Relaxed structures: ScCuO2

A uniaxial stress strained ScCuO2 along [1-100]. Positive strain is tensile. The atoms and the rest of the lattice relaxed, so that the only stress is the imposed one.

ScCuO2 (R-3m), relaxed in rVV10 (VASP):
{"group": "R-3m", "cell": {"a": 3.248, "c": 17.29}, "sites": [["Cu", "3a", 0, 0, 0], ["O", "6c", 0, 0, 0.1072], ["Sc", "3b", 0, 0, 0.5]]}

ScCuO2 (R-3m), -0.8% uniaxial strain along [1-100], relaxed in r2SCAN (our DFT code):
{"group": "C2/m", "cell": {"a": 5.525, "b": 3.222, "c": 5.976, "beta": 107.92}, "sites": [["Cu", "2a", 0, 0, 0], ["O", "4i", 0.1063, 0, 0.3204], ["Sc", "2d", 0, 0.5, 0.5]]}

ScCuO2 (R-3m), -0.8% uniaxial strain along [1-100], relaxed in PBEsol (our DFT code):
{"group": "C2/m", "cell": {"a": 5.502, "b": 3.208, "c": 5.943, "beta": 107.95}, "sites": [["Cu", "2a", 0, 0, 0], ["O", "4i", 0.1063, 0, 0.3205], ["Sc", "2d", 0, 0.5, 0.5]]}

ScCuO2 (R-3m), -0.8% uniaxial strain along [1-100], relaxed in rVV10 (VASP):
{"group": "C2/m", "cell": {"a": 5.581, "b": 3.254, "c": 6.064, "beta": 107.83}, "sites": [["Cu", "2a", 0, 0, 0], ["O", "4i", 0.1065, 0, 0.3211], ["Sc", "2d", 0, 0.5, 0.5]]}

ScCuO2 (R-3m), -0.8% uniaxial strain along [1-100], relaxed in r2SCAN+D3(BJ)-ATM (our DFT code):
{"group": "C2/m", "cell": {"a": 5.507, "b": 3.211, "c": 5.969, "beta": 107.88}, "sites": [["Cu", "2a", 0, 0, 0], ["O", "4i", 0.1062, 0, 0.3202], ["Sc", "2d", 0, 0.5, 0.5]]}

ScCuO2 (R-3m), -1.6% uniaxial strain along [1-100], relaxed in r2SCAN (our DFT code):
{"group": "C2/m", "cell": {"a": 5.481, "b": 3.228, "c": 5.979, "beta": 107.71}, "sites": [["Cu", "2a", 0, 0, 0], ["O", "4i", 0.1057, 0, 0.32], ["Sc", "2d", 0, 0.5, 0.5]]}

ScCuO2 (R-3m), -1.6% uniaxial strain along [1-100], relaxed in PBEsol (our DFT code):
{"group": "C2/m", "cell": {"a": 5.458, "b": 3.214, "c": 5.947, "beta": 107.75}, "sites": [["Cu", "2a", 0, 0, 0], ["O", "4i", 0.1055, 0, 0.3201], ["Sc", "2d", 0, 0.5, 0.5]]}

ScCuO2 (R-3m), -1.6% uniaxial strain along [1-100], relaxed in rVV10 (VASP):
{"group": "C2/m", "cell": {"a": 5.536, "b": 3.261, "c": 6.067, "beta": 107.62}, "sites": [["Cu", "2a", 0, 0, 0], ["O", "4i", 0.1058, 0, 0.3206], ["Sc", "2d", 0, 0.5, 0.5]]}

ScCuO2 (R-3m), -1.6% uniaxial strain along [1-100], relaxed in r2SCAN+D3(BJ)-ATM (our DFT code):
{"group": "C2/m", "cell": {"a": 5.462, "b": 3.217, "c": 5.972, "beta": 107.67}, "sites": [["Cu", "2a", 0, 0, 0], ["O", "4i", 0.1055, 0, 0.3197], ["Sc", "2d", 0, 0.5, 0.5]]}

ScCuO2 (R-3m), -2.4% uniaxial strain along [1-100], relaxed in r2SCAN (our DFT code):
{"group": "C2/m", "cell": {"a": 5.436, "b": 3.235, "c": 5.982, "beta": 107.5}, "sites": [["Cu", "2a", 0, 0, 0], ["O", "4i", 0.1049, 0, 0.3195], ["Sc", "2d", 0, 0.5, 0.5]]}

ScCuO2 (R-3m), -2.4% uniaxial strain along [1-100], relaxed in PBEsol (our DFT code):
{"group": "C2/m", "cell": {"a": 5.413, "b": 3.221, "c": 5.95, "beta": 107.54}, "sites": [["Cu", "2a", 0, 0, 0], ["O", "4i", 0.1047, 0, 0.3196], ["Sc", "2d", 0, 0.5, 0.5]]}

ScCuO2 (R-3m), -2.4% uniaxial strain along [1-100], relaxed in rVV10 (VASP):
{"group": "C2/m", "cell": {"a": 5.491, "b": 3.268, "c": 6.07, "beta": 107.4}, "sites": [["Cu", "2a", 0, 0, 0], ["O", "4i", 0.1051, 0, 0.3202], ["Sc", "2d", 0, 0.5, 0.5]]}

ScCuO2 (R-3m), -2.4% uniaxial strain along [1-100], relaxed in r2SCAN+D3(BJ)-ATM (our DFT code):
{"group": "C2/m", "cell": {"a": 5.418, "b": 3.224, "c": 5.975, "beta": 107.46}, "sites": [["Cu", "2a", 0, 0, 0], ["O", "4i", 0.1047, 0, 0.3193], ["Sc", "2d", 0, 0.5, 0.5]]}

ScCuO2 (R-3m), -2.4% uniaxial strain along [1-100], other dimensions held, relaxed in r2SCAN (our DFT code):
{"group": "C2/m", "cell": {"a": 5.436, "b": 3.216, "c": 5.959, "beta": 107.7}, "sites": [["Cu", "2a", 0, 0, 0], ["O", "4i", 0.1048, 0, 0.3196], ["Sc", "2d", 0, 0.5, 0.5]]}

ScCuO2 (R-3m), -2.4% uniaxial strain along [1-100], other dimensions held, relaxed in PBEsol (our DFT code):
{"group": "C2/m", "cell": {"a": 5.413, "b": 3.202, "c": 5.926, "beta": 107.73}, "sites": [["Cu", "2a", 0, 0, 0], ["O", "4i", 0.1047, 0, 0.3197], ["Sc", "2d", 0, 0.5, 0.5]]}

ScCuO2 (R-3m), -2.4% uniaxial strain along [1-100], other dimensions held, relaxed in rVV10 (VASP):
{"group": "C2/m", "cell": {"a": 5.491, "b": 3.248, "c": 6.047, "beta": 107.62}, "sites": [["Cu", "2a", 0, 0, 0], ["O", "4i", 0.105, 0, 0.3202], ["Sc", "2d", 0, 0.5, 0.5]]}

ScCuO2 (R-3m), -2.4% uniaxial strain along [1-100], other dimensions held, relaxed in r2SCAN+D3(BJ)-ATM (our DFT code):
{"group": "C2/m", "cell": {"a": 5.418, "b": 3.205, "c": 5.952, "beta": 107.66}, "sites": [["Cu", "2a", 0, 0, 0], ["O", "4i", 0.1047, 0, 0.3194], ["Sc", "2d", 0, 0.5, 0.5]]}
